Crystal record: SrCaRh2Zn (Imm2)

SrCaRh2Zn was modelled from SrCaPd2Zn (Imm2) by replacing Pd by Rh.

How was it computed?
We optimised the atoms and lattice with plane-wave r2SCAN in our DFT code, keeping the symmetry. For comparison we relaxed it with the hybrid HSE06 (our DFT code), PBEsol (our DFT code) and the machine-learned potential PET-OMat-S.

Computing times, on virtual CPUs of a shared AMD EPYC server
Method | k-points | One run
r2SCAN (our DFT code) | 10×10×10 | 1.7 min on 1 CPU
PBEsol (our DFT code) | 10×10×10 | 60 s on 1 CPU
r2SCAN+rVV10 (our DFT code) | 10×10×10 | 82 s on 1 CPU
MS-PBEl (VASP) | 10×10×10 | not given
HSE06 (our DFT code) | 8×8×8 | 84 s on 6 CPUs
PET-OMat-S | n/a | under 1 s on 1 CPU
PBEsol+DMFT (w2dynamics) | 10×10×10 | not given
One run is the wall time to compute the 5-atom cell from scratch, at fixed geometry with those k-points, plus any analysis of its bands, orbitals and charges, which differs between methods. DMFT's k-points and times are for primitive cells, which can have fewer atoms, and one run covers its bands and all the iterations of its loop.

HSE06 tends to make a metal's bands too wide and its moments too large, so a GGA is often nearer to measurement. The density of states is a broadened average over interpolated bands, and can be 20% or more from the value at the Fermi level itself.

Where are the atoms?
Orthorhombic, Imm2 (No. 44), with a = 4.122 Å, b = 5.743 Å, c = 8.965 Å
Ca 2a (0, 0, 0.601)
Zn 2b (1/2, 0, 0.304)
Sr 2a (0, 0, 0.004)
Rh 4d (0, 0.262, 0.300)

What does the calculation predict?
Property | r2SCAN | HSE06 | PBEsol | PET-OMat-S
Formation energy (eV/atom) | −0.421 | −0.463 | −0.348 | −0.383
Volume per atom (Å³) | 21.22 | 21.38 | 20.69 | 21.92
Bulk modulus (GPa) | n/a | n/a | 77 | 66
Density of states at E_F (states/eV per atom) | 0.47 | 0.27 | 0.58 | n/a
Shear modulus (GPa) | n/a | n/a | 29 | 24
Debye temperature from elasticity (K) | n/a | n/a | 260 | 240
Highest phonon at Γ (cm⁻¹) | 217 | 216 | 226 | 207

It has no band gap in r2SCAN. It has none in HSE06 either. Dynamical mean-field theory (PBEsol+DMFT in w2dynamics; U = 4.5 eV and J = 0.67 eV on Rh d) describes the paramagnet at 600 K. Such results depend on U and J. The paramagnet is a Fermi liquid. It has a mass enhancement of 1.1 and no large unscreened d moment.

What is known of its stability?
At 0 K, r2SCAN finds no imaginary vibration at the zone centre.